Relaxed structures from a DFT study of interstitial As in AlP (F-43m)

They can include metastable forms and reference structures, such as a clean host or a free molecule. Learned potentials proposed many of the starting structures, and made any amorphous part.

A periodic cell (Al27AsP27, charge -3), relaxed in r2SCAN with forces of up to 0.20 eV/Å left:
55
Lattice="-8.2175 0 8.2175 0 8.2175 8.2175 -8.2175 8.2175 0" pbc="T T T"
Al -2.728 2.721 0.035
Al -2.577 0.161 2.53
Al -2.742 5.443 2.771
Al -5.505 8.187 2.762
P -4.116 4.05 4.123
P -6.885 6.823 4.127
P -9.504 9.644 4.076
P -11.553 7.579 4.441
Al -8.203 2.726 5.489
Al -5.499 5.435 5.473
Al -8.316 8.16 5.502
Al -2.722 8.201 5.486
Al -10.966 10.84 5.498
Al -5.491 10.949 5.534
Al -8.222 13.676 5.552
P -6.833 4.087 6.847
P -4.107 6.825 6.826
P -6.876 9.535 6.831
P -12.38 9.566 6.929
P -9.603 12.278 6.851
P -9.573 6.739 6.957
Al -10.959 8.175 8.237
Al -5.503 8.185 8.187
Al -8.237 10.897 8.224
Al -10.932 13.667 8.178
Al -5.495 13.653 8.249
Al -8.202 16.39 8.236
Al -8.168 5.401 8.303
Al -13.721 10.966 8.286
P -6.876 6.906 9.545
P -4.138 9.582 9.525
P -12.255 12.295 9.519
P -9.575 15.033 9.539
P -9.612 4.088 9.633
P -12.341 6.816 9.631
P -15.068 9.552 9.603
P -9.603 9.555 9.626
P -6.878 12.285 9.614
Al -5.914 5.018 10.546
Al -8.159 2.758 10.918
Al -8.2 8.194 10.967
Al -5.492 10.893 10.963
Al -10.96 10.959 10.96
Al -8.258 13.673 10.972
P -12.339 9.587 12.343
P -9.574 6.824 12.352
P -6.831 9.536 12.362
P -15.198 12.208 12.443
P -9.616 12.319 12.362
As -13.211 14.131 12.556
Al -11.025 13.705 13.709
Al -13.636 16.343 13.692
P -9.574 9.573 15.09
P -15.073 15.061 15.121
P -12.303 12.267 15.156

A periodic cell (Al27AsP27, charge -1), relaxed in r2SCAN with forces of up to 0.21 eV/Å left:
55
Lattice="-8.2175 0 8.2175 0 8.2175 8.2175 -8.2175 8.2175 0" pbc="T T T"
Al -0.118 0.206 0.112
Al -8.194 10.921 2.727
P -4.081 4.082 4.082
P -6.829 6.823 4.067
P -9.568 9.552 4.076
Al -5.248 0.303 5.251
Al -5.441 5.472 5.442
Al -8.207 8.176 5.45
Al -10.914 10.931 5.448
Al -8.201 2.784 5.45
Al -5.463 10.907 5.467
Al -8.19 13.669 5.51
P -6.825 4.131 6.827
P -9.589 6.823 6.83
P -4.066 6.823 6.831
P -6.832 9.524 6.833
P -9.583 12.238 6.806
P -12.263 9.658 6.863
P -7.631 14.675 7.629
Al -5.449 2.784 8.205
Al -8.21 5.47 8.216
Al -10.958 8.187 8.196
Al -5.448 8.177 8.211
Al -8.201 10.903 8.2
Al -10.899 13.654 8.188
Al -5.507 13.667 8.181
P -12.329 6.815 9.548
P -9.569 4.081 9.574
P -6.827 6.824 9.595
P -9.576 9.546 9.578
P -15.01 9.629 9.58
P -4.074 9.552 9.57
P -6.803 12.234 9.578
P -12.301 12.335 9.588
P -9.596 15.037 9.598
Al -10.936 5.464 10.935
Al -13.675 8.19 10.92
Al -10.938 10.934 10.939
Al -5.444 10.933 10.914
Al -8.182 13.653 10.897
Al -10.911 16.402 10.916
Al -8.195 8.188 10.961
Al -13.697 13.664 10.997
P -12.231 15.051 12.238
P -9.553 6.816 12.328
P -12.304 9.554 12.303
P -6.86 9.66 12.265
P -15.084 12.24 12.309
P -9.583 12.333 12.298
Al -10.921 8.192 13.676
Al -10.985 13.661 13.698
As -14.181 14.709 14.177
P -9.582 9.633 15.009
P -12.297 12.236 15.084
Al -10.939 10.922 16.416

A periodic cell (Al27AsP27, charge +1), relaxed in r2SCAN with forces of up to 0.14 eV/Å left:
55
Lattice="-8.2175 0 8.2175 0 8.2175 8.2175 -8.2175 8.2175 0" pbc="T T T"
As -0.451 1.767 1.67
Al -10.895 8.233 2.715
Al -2.732 5.433 2.812
Al -8.548 11.322 3.527
P -4.129 4.098 4.14
P -6.873 6.918 4.052
P -9.797 9.553 4.406
Al -5.494 5.545 5.426
Al -13.635 8.191 5.448
Al -10.905 5.446 5.46
Al -8.2 8.205 5.54
Al -5.398 10.909 5.515
Al -11.081 10.988 5.649
P -6.845 4.142 6.771
P -4.089 6.865 6.805
P -9.553 12.337 6.849
P -9.563 6.804 6.873
P -12.346 9.532 6.924
P -6.812 9.586 6.856
Al -5.408 2.855 8.104
Al -8.131 5.483 8.208
Al -2.707 5.513 8.188
Al -10.91 8.186 8.241
Al -5.433 8.215 8.207
Al -8.185 10.952 8.219
P -14.808 9.404 9.167
P -9.516 15.086 9.533
P -9.516 4.088 9.591
P -12.26 6.776 9.589
P -6.801 6.852 9.578
P -9.553 9.583 9.579
P -4.066 9.579 9.578
P -6.802 12.312 9.579
P -12.289 12.358 9.552
Al -5.412 5.511 10.922
Al -13.655 8.199 10.898
Al -8.181 8.21 10.938
Al -5.447 10.933 10.944
Al -10.931 10.963 10.916
Al -8.184 13.694 10.909
P -9.531 6.814 12.303
P -12.321 9.591 12.259
P -6.796 9.556 12.305
P -9.551 12.33 12.273
P -12.247 15.058 12.305
P -14.907 12.399 12.419
Al -10.955 8.192 13.6
Al -8.18 10.943 13.615
Al -16.379 13.7 13.711
P -9.545 9.534 14.918
P -14.941 14.956 14.995
P -12.22 12.271 15.071
Al -8.157 8.087 16.189
Al -10.866 10.846 16.399
Al -13.613 13.619 16.426

A periodic cell (Al27AsP27, charge +3), relaxed in r2SCAN with forces of up to 0.11 eV/Å left:
55
Lattice="-8.2175 0 8.2175 0 8.2175 8.2175 -8.2175 8.2175 0" pbc="T T T"
Al -5.486 2.854 2.761
Al -8.164 5.452 2.775
Al -11.036 8.204 2.973
P -4.028 4.144 4.096
P -6.817 6.881 4.086
P -9.545 9.601 4.109
Al -5.346 0.104 5.434
Al -8.095 2.783 5.426
Al -5.49 5.444 5.404
Al -10.9 5.476 5.497
Al -8.194 8.219 5.479
Al -10.865 11.005 5.479
P -6.795 4.125 6.85
P -9.539 6.852 6.838
P -12.212 9.63 6.824
P -6.838 9.62 6.823
P -4.061 6.855 6.891
P -9.517 12.386 6.859
Al -13.615 10.949 8.147
Al -10.892 2.866 8.25
Al -13.576 5.498 8.208
Al -8.173 5.502 8.201
As -16.155 8.089 8.218
Al -10.878 8.238 8.2
Al -5.592 8.233 8.213
Al -8.184 10.976 8.219
Al -2.663 8.173 8.308
Al -11.009 13.5 8.269
P -14.939 9.618 9.547
P -6.81 12.396 9.538
P -9.499 4.132 9.599
P -6.814 6.834 9.604
P -12.232 6.865 9.567
P -9.529 9.606 9.58
P -4.067 9.58 9.582
P -12.361 12.238 9.637
P -9.878 14.937 9.797
Al -10.883 5.505 10.939
Al -13.605 8.181 10.938
Al -8.163 8.243 10.933
Al -16.399 10.925 10.934
Al -10.902 10.925 10.957
Al -13.683 13.669 10.967
P -9.492 6.848 12.305
P -12.287 9.584 12.33
P -6.778 9.615 12.291
P -15.037 12.289 12.317
P -9.558 12.306 12.341
P -12.363 15.002 12.398
Al -10.906 8.17 13.574
Al -13.659 10.95 13.688
Al -16.353 13.707 13.679
P -14.829 15.088 14.918
P -12.274 12.305 15.046
P -9.51 9.525 15.111

A periodic cell (Al27AsP27, charge +5), relaxed in r2SCAN with forces of up to 0.12 eV/Å left:
55
Lattice="-8.2175 0 8.2175 0 8.2175 8.2175 -8.2175 8.2175 0" pbc="T T T"
Al -5.385 5.459 0.078
Al -5.517 2.791 2.817
Al -8.091 5.382 2.827
Al -5.371 8.134 2.763
Al -10.907 8.3 2.915
P -4.048 4.09 4.111
P -6.81 6.863 4.114
P -9.484 9.622 4.141
Al -8.115 2.814 5.393
Al -5.521 5.375 5.404
Al -10.898 5.513 5.498
Al -8.183 8.201 5.507
Al -13.598 8.279 5.466
Al -10.906 10.941 5.485
P -4.085 6.846 6.837
P -6.827 9.62 6.812
P -9.499 12.295 6.812
P -6.824 4.091 6.873
P -9.537 6.851 6.854
P -12.242 9.581 6.853
Al -10.915 13.521 8.127
Al -8.185 5.497 8.211
As -16.22 8.24 8.225
Al -10.889 8.207 8.221
Al -5.644 8.219 8.207
Al -2.825 8.204 8.223
Al -8.19 10.924 8.224
Al -13.583 10.975 8.154
Al -10.933 2.923 8.287
P -9.5 15.12 9.527
P -9.498 4.134 9.619
P -12.243 6.84 9.595
P -6.826 6.826 9.607
P -14.949 9.617 9.628
P -9.54 9.578 9.581
P -4.075 9.584 9.574
P -12.269 12.337 9.603
P -6.815 12.312 9.568
Al -8.19 8.216 10.933
Al -10.888 10.936 10.921
Al -13.633 13.721 10.947
Al -10.912 5.463 10.958
Al -16.391 11.005 11.001
P -9.515 6.814 12.296
P -12.293 9.628 12.31
P -6.826 9.56 12.332
P -9.59 12.332 12.322
P -14.969 12.36 12.329
P -12.274 15.066 12.331
Al -10.943 8.136 13.509
Al -13.657 10.967 13.7
Al -16.406 13.675 13.669
P -12.298 12.355 15.039
P -9.558 9.529 15.11
P -14.969 15.054 15.064

A periodic cell (Al27AsP27, net moment 1 μB), relaxed in r2SCAN with forces of up to 0.21 eV/Å left:
55
Lattice="-8.2175 0 8.2175 0 8.2175 8.2175 -8.2175 8.2175 0" pbc="T T T"
Al -0.11 0.2 0.142
Al -5.461 5.406 0.055
Al -8.21 10.92 2.711
P -4.088 4.09 4.085
P -6.831 6.831 4.074
P -9.574 9.559 4.072
Al -5.178 0.301 5.246
Al -5.452 5.471 5.45
Al -8.208 8.189 5.447
Al -10.926 10.931 5.441
Al -8.194 2.76 5.462
Al -5.478 10.918 5.455
Al -8.232 13.587 5.481
P -6.827 4.12 6.829
P -9.583 6.831 6.825
P -4.078 6.828 6.828
P -6.836 9.543 6.827
P -9.61 12.231 6.823
P -12.245 9.652 6.88
P -7.578 14.664 7.583
Al -5.451 2.776 8.203
Al -8.207 5.47 8.204
Al -10.936 8.187 8.207
Al -5.459 8.184 8.199
Al -8.21 10.901 8.199
Al -10.927 13.66 8.189
P -9.573 4.093 9.564
P -12.315 6.826 9.57
P -6.831 6.828 9.582
P -9.568 9.547 9.589
P -15.002 9.624 9.59
P -4.094 9.576 9.551
P -6.839 12.243 9.604
P -12.298 12.322 9.585
P -9.605 15.04 9.589
Al -10.928 5.458 10.947
Al -13.672 8.198 10.941
Al -2.697 8.216 10.888
Al -10.939 10.93 10.943
Al -5.449 10.935 10.93
Al -8.203 13.672 10.927
Al -8.193 8.178 10.958
Al -13.693 13.664 10.959
P -12.224 15.058 12.2
P -9.546 6.81 12.341
P -12.303 9.563 12.316
P -6.848 9.622 12.283
P -15.084 12.245 12.278
P -9.574 12.315 12.303
Al -10.928 8.191 13.681
Al -10.95 13.683 13.666
As -14.188 14.69 14.182
P -9.587 9.62 15.025
P -12.308 12.287 15.046
Al -10.949 10.95 16.413

A periodic cell (Al27AsP27, charge +2, net moment 1 μB), relaxed in r2SCAN with forces of up to 0.10 eV/Å left:
55
Lattice="-8.2175 0 8.2175 0 8.2175 8.2175 -8.2175 8.2175 0" pbc="T T T"
As -0.61 1.719 1.6
Al -5.436 8.172 2.74
Al -2.769 5.479 2.814
Al -0.347 3.238 3.468
P -4.116 4.09 4.125
P -6.853 6.868 4.079
P -9.692 9.553 4.29
Al -13.618 8.217 5.432
Al -10.892 5.457 5.451
Al -5.477 5.503 5.453
Al -8.159 8.186 5.536
Al -5.4 10.9 5.514
Al -11.026 10.996 5.595
P -6.835 4.112 6.797
P -4.086 6.843 6.818
P -9.528 12.336 6.838
P -9.56 6.816 6.864
P -12.303 9.548 6.888
P -6.805 9.586 6.854
Al -5.405 2.814 8.124
Al -2.731 10.873 8.144
Al -13.62 5.414 8.224
Al -8.115 5.494 8.192
Al -2.712 5.483 8.185
Al -10.897 8.203 8.237
Al -5.437 8.202 8.201
Al -8.177 10.946 8.219
P -14.882 9.422 9.293
P -9.517 15.06 9.541
P -9.538 4.109 9.582
P -12.274 6.813 9.577
P -6.801 6.851 9.58
P -9.546 9.586 9.584
P -4.077 9.577 9.576
P -12.289 12.336 9.56
P -6.804 12.313 9.575
Al -5.404 5.512 10.91
Al -8.177 8.213 10.939
Al -5.457 10.935 10.942
Al -10.926 10.954 10.925
Al -8.178 13.674 10.929
Al -10.931 16.409 10.916
P -9.527 6.817 12.309
P -12.307 9.584 12.281
P -6.801 9.563 12.307
P -9.552 12.318 12.285
P -12.251 15.056 12.306
P -14.896 12.409 12.421
Al -10.956 8.175 13.629
Al -8.176 10.946 13.63
Al -16.363 13.728 13.728
P -9.544 9.544 14.959
P -14.91 14.993 15.002
P -12.245 12.308 15.051
Al -8.158 8.053 16.206

A periodic cell (Al27AsP27, charge +4, net moment 1 μB), relaxed in r2SCAN with forces of up to 0.10 eV/Å left:
55
Lattice="-8.2175 0 8.2175 0 8.2175 8.2175 -8.2175 8.2175 0" pbc="T T T"
Al -5.501 2.808 2.796
Al -8.119 5.409 2.803
Al -10.949 8.235 2.922
P -4.039 4.109 4.105
P -6.812 6.872 4.099
P -9.514 9.607 4.116
Al -8.099 2.796 5.414
Al -5.505 5.407 5.4
Al -10.899 5.492 5.497
Al -8.19 8.209 5.49
Al -13.584 8.282 5.457
Al -10.892 10.958 5.48
P -9.539 6.851 6.846
P -12.233 9.597 6.843
P -6.834 9.618 6.816
P -9.516 12.328 6.834
P -6.805 4.111 6.862
P -4.075 6.847 6.86
Al -8.181 5.498 8.207
As -16.192 8.201 8.227
Al -10.885 8.219 8.214
Al -5.622 8.222 8.209
Al -2.768 8.202 8.241
Al -8.187 10.947 8.221
Al -13.59 10.971 8.153
Al -10.945 13.521 8.202
Al -10.92 2.901 8.266
Al -13.595 5.472 8.258
P -9.505 4.135 9.611
P -12.243 6.85 9.583
P -6.824 6.828 9.607
P -14.93 9.638 9.603
P -9.535 9.589 9.581
P -4.072 9.576 9.577
P -12.305 12.3 9.621
P -6.809 12.339 9.561
P -9.643 15.051 9.623
Al -8.181 8.226 10.937
Al -10.893 10.933 10.939
Al -10.903 5.483 10.953
Al -13.593 8.161 10.964
Al -16.395 10.973 10.972
Al -13.659 13.697 10.959
P -9.507 6.828 12.306
P -12.291 9.613 12.321
P -6.803 9.576 12.319
P -15.006 12.331 12.325
P -9.569 12.317 12.334
P -12.308 15.035 12.355
Al -10.928 8.159 13.536
Al -13.662 10.962 13.694
Al -16.388 13.686 13.682
P -12.291 12.335 15.042
P -14.908 15.059 15.002
P -9.555 9.547 15.103

A periodic cell (Al27AsP27, charge +2, net moment 1 μB), relaxed in r2SCAN with forces of up to 0.12 eV/Å left:
55
Lattice="-8.2175 0 8.2175 0 8.2175 8.2175 -8.2175 8.2175 0" pbc="T T T"
Al -5.585 8.216 2.767
P -4.075 4.119 4.011
P -6.887 6.792 4.079
P -9.56 9.592 4.051
Al -2.69 2.776 5.374
Al -5.427 5.466 5.401
Al -8.087 8.327 5.369
P -6.77 4.036 6.724
As -9.367 6.758 6.733
P -12.398 9.657 6.669
P -4.071 6.801 6.799
P -6.764 9.577 6.826
P -9.566 12.304 6.789
Al -8.174 10.939 8.102
Al -5.487 2.727 8.17
Al -7.977 5.299 8.221
Al -5.381 8.194 8.169
Al -5.561 13.63 8.155
Al -10.922 13.663 8.172
Al -11.524 8.424 8.33
P -9.618 7.269 8.97
P -9.547 4.095 9.521
P -9.549 9.517 9.499
P -15.068 9.581 9.531
P -12.281 12.262 9.526
P -9.577 15.041 9.54
P -12.524 6.781 9.639
P -6.693 6.797 9.558
P -4.06 9.573 9.556
P -6.883 12.27 9.559
Al -8.188 2.738 10.915
Al -10.911 5.492 10.88
Al -5.439 10.943 10.89
Al -8.244 13.659 10.904
Al -10.914 16.415 10.912
Al -8.091 8.126 10.978
Al -11.015 10.892 10.968
Al -13.598 13.62 10.956
P -9.563 6.833 12.289
P -12.34 9.525 12.313
P -6.811 9.585 12.26
P -15.025 12.302 12.291
P -9.586 12.261 12.276
P -12.277 15.054 12.299
Al -5.506 8.152 13.615
Al -8.211 10.898 13.641
Al -11.015 13.592 13.636
Al -16.409 13.662 13.642
Al -10.932 8.181 13.672
Al -13.656 10.951 13.669
P -9.569 9.562 15.018
P -15.073 15.05 15.012
P -12.318 12.305 15.07
Al -8.216 8.192 16.392
Al -10.919 10.92 16.392

A periodic cell (Al27AsP27, charge +2, net moment 1 μB), relaxed in r2SCAN with forces of up to 0.26 eV/Å left:
55
Lattice="-8.2175 0 8.2175 0 8.2175 8.2175 -8.2175 8.2175 0" pbc="T T T"
Al -2.749 2.727 0.037
Al -8.242 8.214 0.034
Al -5.491 2.728 2.785
Al -2.756 5.46 2.785
Al -5.512 8.225 2.758
Al -8.229 10.948 2.763
P -4.13 4.103 4.142
P -6.834 6.814 4.114
P -9.629 9.603 4.117
Al -8.233 8.204 5.338
Al -8.249 2.725 5.532
Al -5.484 5.458 5.521
Al -2.749 8.22 5.532
Al -10.99 10.947 5.504
Al -8.243 13.707 5.52
P -6.865 4.098 6.873
P -9.6 6.802 6.885
P -4.122 6.842 6.87
P -12.382 9.601 6.858
P -6.809 9.567 6.852
P -9.648 12.352 6.852
P -8.525 8.553 7.951
Al -11.166 8.179 8.23
Al -8.227 11.133 8.217
Al -5.527 13.705 8.248
Al -8.208 5.39 8.288
Al -2.764 5.495 8.259
Al -5.425 8.177 8.282
Al -13.735 10.949 8.257
P -9.617 4.094 9.635
P -6.862 6.829 9.626
P -15.09 9.584 9.616
P -4.128 9.6 9.624
P -6.851 12.342 9.648
P -12.384 12.358 9.603
P -9.615 15.072 9.618
P -12.383 6.81 9.65
As -9.674 9.602 9.739
Al -2.768 8.211 10.975
Al -13.725 13.693 11.002
Al -8.253 13.709 10.973
Al -8.187 8.143 11.098
Al -11.139 11.117 11.129
P -9.631 6.831 12.383
P -12.362 9.575 12.381
P -6.874 9.606 12.369
P -15.108 12.342 12.354
P -9.593 12.351 12.384
P -12.366 15.088 12.354
Al -5.529 8.218 13.726
Al -13.653 11.048 13.653
Al -11.058 13.655 13.67
P -9.61 9.587 15.108
P -12.346 12.336 15.126
P -15.095 15.07 15.098

A periodic cell (Al64AsP64, charge -1), relaxed in r2SCAN:
129
Lattice="-10.9567 0 10.9567 0 10.9567 10.9567 -10.9567 10.9567 0" pbc="T T T"
Al -0.186 0.199 0.181
Al -5.471 2.742 2.731
Al -2.78 0.011 2.781
P -4.104 4.119 4.103
P -6.849 6.848 4.091
P -9.592 9.586 4.086
P -12.323 12.339 4.101
Al -5.407 0.027 5.408
Al -8.207 2.791 5.445
Al -2.731 2.742 5.47
Al -5.465 5.504 5.465
Al -8.214 8.224 5.456
Al -10.961 10.95 5.461
Al -8.21 13.68 5.474
Al -10.953 16.388 5.467
P -6.836 4.141 6.835
P -4.092 6.848 6.848
P -9.585 6.863 6.834
P -12.329 9.589 6.844
P -6.841 9.581 6.84
P -15.058 12.346 6.84
P -9.586 12.309 6.839
P -12.329 15.039 6.841
Al -7.968 0.313 7.967
Al -10.951 2.792 8.218
Al -5.445 2.791 8.207
Al -8.207 5.507 8.207
Al -10.959 8.22 8.213
Al -5.456 8.224 8.214
Al -8.211 10.947 8.211
Al -13.711 10.952 8.211
Al -10.959 13.674 8.214
Al -5.475 13.68 8.21
Al -13.707 16.39 8.214
Al -8.22 16.408 8.222
Al -10.954 19.14 8.264
P -9.585 4.154 9.584
P -12.338 6.862 9.586
P -6.835 6.863 9.585
P -15.087 9.587 9.578
P -9.586 9.585 9.586
P -4.087 9.586 9.592
P -12.334 12.309 9.586
P -6.84 12.309 9.586
P -17.747 12.432 9.601
P -9.589 15.027 9.588
P -15.06 15.064 9.601
P -12.364 17.719 9.571
P -10.37 20.172 10.369
Al -16.459 10.95 10.94
Al -8.263 19.139 10.95
Al -13.702 2.77 10.954
Al -8.219 2.791 10.95
Al -10.961 5.506 10.962
Al -13.715 8.225 10.956
Al -8.213 8.22 10.959
Al -10.962 10.946 10.962
Al -5.462 10.95 10.961
Al -13.7 13.676 10.964
Al -8.215 13.674 10.958
Al -16.429 16.442 10.962
Al -10.959 16.402 10.959
Al -5.465 16.388 10.953
Al -13.661 19.163 10.951
P -12.329 4.133 12.329
P -15.077 6.847 12.319
P -9.586 6.863 12.338
P -17.84 9.585 12.292
P -12.332 9.581 12.332
P -6.845 9.589 12.329
P -15.078 12.309 12.324
P -9.587 12.309 12.333
P -4.101 12.339 12.322
P -20.526 12.394 12.345
P -12.335 15.042 12.334
P -6.841 15.039 12.328
P -17.796 15.079 12.336
P -15.059 17.805 12.326
P -9.57 17.718 12.361
P -12.421 20.554 12.421
Al -10.954 2.769 13.701
Al -13.698 5.503 13.699
Al -16.454 8.228 13.67
Al -10.956 8.226 13.716
Al -19.185 10.951 13.672
Al -13.703 10.951 13.702
Al -8.211 10.951 13.711
Al -16.435 13.687 13.696
Al -10.964 13.676 13.7
Al -19.167 16.443 13.705
Al -13.697 16.426 13.696
Al -8.214 16.39 13.705
Al -16.442 19.161 13.697
Al -10.949 19.163 13.658
P -12.319 6.847 15.078
P -15.066 9.572 15.065
P -9.579 9.587 15.088
P -17.807 12.311 15.055
P -12.325 12.309 15.077
P -6.84 12.346 15.057
P -20.53 15.055 15.058
P -15.068 15.059 15.068
P -9.602 15.065 15.06
P -17.815 17.81 15.084
P -12.326 17.805 15.057
P -15.056 20.527 15.055
Al -16.428 10.952 16.427
Al -13.697 13.687 16.434
Al -16.439 16.429 16.439
Al -10.962 16.442 16.428
Al -13.696 19.161 16.44
Al -13.672 8.229 16.454
Al -10.941 10.95 16.459
Al -19.187 19.173 16.488
P -9.603 12.433 17.746
P -17.68 20.577 17.681
P -12.294 9.586 17.839
P -15.056 12.311 17.806
P -17.802 15.047 17.801
P -12.337 15.079 17.795
P -20.577 17.729 17.787
P -15.083 17.809 17.813
Al -13.674 10.952 19.184
Al -13.704 16.443 19.167
Al -16.485 19.172 19.186
As -19.694 20.217 19.694
P -12.349 12.397 20.523
P -15.058 15.054 20.529
P -17.783 17.727 20.576

A periodic cell (Al64AsP64, charge +1), relaxed in r2SCAN:
129
Lattice="-10.9567 0 10.9567 0 10.9567 10.9567 -10.9567 10.9567 0" pbc="T T T"
As -0.443 1.814 1.633
Al -5.471 8.183 2.741
Al -13.674 10.979 2.747
Al -2.764 5.457 2.836
Al -11.292 14.031 3.542
P -6.875 6.86 4.111
P -9.634 9.64 4.093
P -4.147 4.095 4.163
P -12.564 12.298 4.444
Al -5.519 5.498 5.497
Al -13.69 8.209 5.482
Al -2.764 8.207 5.474
Al -8.246 8.251 5.461
Al -5.506 10.951 5.454
Al -8.188 13.669 5.548
Al -10.97 10.947 5.568
Al -10.957 16.5 5.583
Al -13.864 13.732 5.695
P -9.601 6.868 6.828
P -6.866 9.595 6.842
P -6.867 4.11 6.855
P -4.127 6.851 6.855
P -12.341 9.559 6.892
P -9.591 12.331 6.892
P -12.341 15.087 6.899
P -15.155 12.284 6.962
Al -8.227 5.507 8.191
Al -10.956 8.199 8.242
Al -5.493 8.226 8.216
Al -0.022 8.165 8.181
Al -8.213 10.95 8.243
Al -5.461 13.671 8.224
Al -8.197 16.41 8.245
Al -5.512 2.753 8.254
Al -2.766 5.5 8.254
Al -13.703 10.937 8.263
Al -10.968 13.699 8.258
P -9.603 4.118 9.537
P -12.325 6.819 9.602
P -6.859 6.853 9.585
P -15.062 9.549 9.615
P -9.591 9.583 9.602
P -4.11 9.59 9.578
P -17.784 12.287 9.563
P -12.334 12.32 9.612
P -6.839 12.322 9.601
P -15.081 15.072 9.609
P -9.583 15.061 9.61
P -12.334 17.807 9.605
Al -8.127 2.812 10.814
Al -10.899 5.498 10.943
Al -2.72 13.625 10.913
Al -8.2 19.127 10.949
Al -5.48 5.501 10.963
Al -13.683 8.188 10.979
Al -8.202 8.231 10.962
Al -2.746 8.226 10.96
Al -16.426 10.935 10.963
Al -10.957 10.95 10.974
Al -5.467 10.953 10.963
Al -13.707 13.694 10.97
Al -8.215 13.682 10.972
Al -10.961 16.43 10.968
Al -5.455 16.388 10.964
P -20.292 12.106 11.911
P -12.302 4.113 12.308
P -15.037 6.793 12.345
P -9.578 6.863 12.334
P -17.795 9.551 12.321
P -12.329 9.575 12.338
P -6.833 9.589 12.337
P -15.075 12.318 12.331
P -9.585 12.316 12.337
P -4.095 12.329 12.336
P -17.815 15.071 12.319
P -12.329 15.059 12.331
P -6.843 15.052 12.339
P -15.063 17.815 12.333
P -9.584 17.797 12.33
P -12.299 20.558 12.304
Al -8.2 5.507 13.678
Al -10.959 8.216 13.708
Al -19.159 10.937 13.681
Al -13.702 10.948 13.698
Al -8.214 10.947 13.701
Al -16.44 13.697 13.686
Al -10.958 13.687 13.697
Al -5.483 13.682 13.707
Al -13.693 16.436 13.692
Al -8.22 16.424 13.698
Al -16.421 19.18 13.708
Al -10.959 19.172 13.68
P -17.835 12.341 15.046
P -12.317 6.835 15.089
P -15.08 9.578 15.056
P -9.578 9.57 15.069
P -12.326 12.313 15.061
P -6.842 12.312 15.071
P -15.067 15.062 15.052
P -9.586 15.056 15.063
P -17.787 17.798 15.069
P -12.325 17.811 15.056
P -15.043 20.548 15.067
P -20.45 15.19 15.228
Al -10.955 10.94 16.424
Al -13.699 13.687 16.415
Al -8.213 13.688 16.428
Al -16.421 16.422 16.438
Al -10.956 16.437 16.417
Al -19.159 19.164 16.434
Al -16.431 21.897 16.439
P -12.328 9.558 17.774
P -15.088 12.318 17.766
P -9.573 12.305 17.785
P -17.775 15.057 17.829
P -12.327 15.063 17.775
P -20.501 17.807 17.839
P -15.051 17.789 17.806
P -17.779 20.514 17.799
Al -13.725 10.925 19.101
Al -10.957 13.679 19.115
Al -19.159 21.884 19.14
Al -13.685 16.411 19.167
Al -16.419 19.147 19.18
P -12.332 12.282 20.429
P -20.493 20.415 20.435
P -15.039 15.036 20.54
P -17.768 17.769 20.558
Al -10.945 10.807 21.682
